Relaxed structures: Mg3Y3PtGa2

One point defect at a time was put into Mg3Y3PtGa2: Y-on-Mg antisite; Y vacancy. The perfect cell has 27 atoms. Its lattice was held, and the atoms relaxed.

Mg3Y3PtGa2 (P31m), relaxed in r2SCAN:
{"group": "P31m", "cell": {"a": 7.319, "c": 4.294}, "sites": [["Ga", "2b", "1/3", "2/3", 0.4997], ["Mg", "3c", 0, 0.2388, 0.5001], ["Pt", "1a", 0, 0, 0.0003], ["Y", "3c", 0, 0.589, 0]]}

Mg3Y3PtGa2 (P31m), relaxed in PBEsol:
{"group": "P31m", "cell": {"a": 7.256, "c": 4.259}, "sites": [["Ga", "2b", "1/3", "2/3", 0.4998], ["Mg", "3c", 0, 0.2401, 0.5001], ["Pt", "1a", 0, 0, 0.0003], ["Y", "3c", 0, 0.5893, 0.9999]]}

A neutral Y-on-Mg antisite in Mg3Y3PtGa2 (P31m), 27-atom cell, relaxed in r2SCAN:
27
Lattice="7.3188 0 4.2936 -3.6594 6.3383 4.2936 -3.6594 -6.3383 4.2936" pbc="T T T"
Pt 0.034 0 0.02
Mg -1.761 0 2.123
Mg 0.853 -1.53 2.169
Mg 0.853 1.53 2.169
Y -1.53 -2.593 4.305
Pt -0.024 0 4.291
Y 2.947 0 4.321
Y -1.53 2.593 4.305
Ga -0.016 -4.206 6.424
Ga -3.656 -2.111 6.443
Ga 3.642 -2.118 6.449
Mg 0.858 -1.529 6.413
Mg 0.858 1.529 6.413
Ga -3.656 2.111 6.443
Ga 3.642 2.118 6.449
Ga -0.016 4.206 6.424
Mg -1.757 0 6.464
Y -1.507 -2.649 8.537
Y -1.507 2.649 8.537
Y 2.157 -3.679 8.627
Y -4.343 0 8.562
Pt 0.044 0 8.568
Y 3.02 0 8.592
Y 2.157 3.679 8.627
Mg 0.966 -1.542 10.742
Y -1.692 0 10.73
Mg 0.966 1.542 10.742

A neutral Y-on-Mg antisite in Mg3Y3PtGa2 (P31m), 27-atom cell, relaxed in PBEsol:
27
Lattice="7.2557 0 4.2591 -3.6279 6.2836 4.2591 -3.6279 -6.2836 4.2591" pbc="T T T"
Mg -1.755 0 2.109
Mg 0.85 -1.524 2.151
Mg 0.85 1.524 2.151
Y -1.514 -2.57 4.268
Pt -0.021 0 4.256
Y 2.924 0 4.286
Y -1.514 2.57 4.268
Ga -0.019 -4.17 6.373
Ga -3.623 -2.091 6.39
Ga 3.612 -2.098 6.398
Mg 0.855 -1.522 6.364
Mg -1.748 0 6.408
Mg 0.855 1.522 6.364
Ga -3.623 2.091 6.39
Ga 3.612 2.098 6.398
Ga -0.019 4.17 6.373
Y -1.493 -2.619 8.474
Pt -7.223 0 8.535
Y -4.302 0 8.495
Pt 0.041 0 8.503
Y 2.992 0 8.523
Y -1.493 2.619 8.474
Y 2.14 -3.652 8.554
Y 2.14 3.652 8.554
Y -1.689 0 10.644
Mg 0.954 -1.534 10.654
Mg 0.954 1.534 10.654

A neutral Y vacancy in Mg3Y3PtGa2 (P31m), 27-atom cell, relaxed in r2SCAN:
26
Lattice="7.3188 0 4.2936 -3.6594 6.3383 4.2936 -3.6594 -6.3383 4.2936" pbc="T T T"
Mg -1.761 0 2.179
Y -1.449 -2.503 4.283
Pt 0.07 0 4.252
Y 3.022 0 4.288
Pt 7.044 0 4.266
Y -1.449 2.503 4.283
Mg -2.721 -4.872 6.313
Mg -2.721 4.872 6.313
Ga 0.012 -4.178 6.436
Ga -3.623 -2.172 6.411
Ga -3.623 2.172 6.411
Ga 0.012 4.178 6.436
Ga 3.656 -2.108 6.479
Mg 0.872 -1.48 6.453
Mg 0.872 1.48 6.453
Ga 3.656 2.108 6.479
Mg -1.789 0 6.55
Y 2.103 -3.716 8.594
Y -1.498 -2.642 8.597
Pt 0.054 0 8.635
Y 3.014 0 8.617
Y -1.498 2.642 8.597
Y 2.103 3.716 8.594
Mg -1.847 0 10.6
Mg 0.901 -1.486 10.833
Mg 0.901 1.486 10.833

A neutral Y vacancy in Mg3Y3PtGa2 (P31m), 27-atom cell, relaxed in PBEsol:
26
Lattice="7.2557 0 4.2591 -3.6279 6.2836 4.2591 -3.6279 -6.2836 4.2591" pbc="T T T"
Mg -1.762 0 2.171
Y -1.438 -2.472 4.249
Pt 0.073 0 4.215
Pt 6.958 0 4.228
Y -1.438 2.472 4.249
Y 3.005 0 4.25
Mg -2.694 -4.828 6.25
Mg -2.694 4.828 6.25
Ga 0.013 -4.139 6.371
Ga -3.59 -2.154 6.369
Ga 3.622 -2.09 6.433
Mg 0.874 -1.472 6.397
Mg 0.874 1.472 6.397
Ga 3.622 2.09 6.433
Ga -3.59 2.154 6.369
Ga 0.013 4.139 6.371
Mg -1.776 0 6.504
Y 2.078 -3.684 8.527
Y -1.475 -2.626 8.526
Y -1.475 2.626 8.526
Y 2.078 3.684 8.527
Pt 0.065 0 8.568
Y 2.983 0 8.556
Mg -1.846 0 10.496
Mg 0.899 -1.48 10.761
Mg 0.899 1.48 10.761
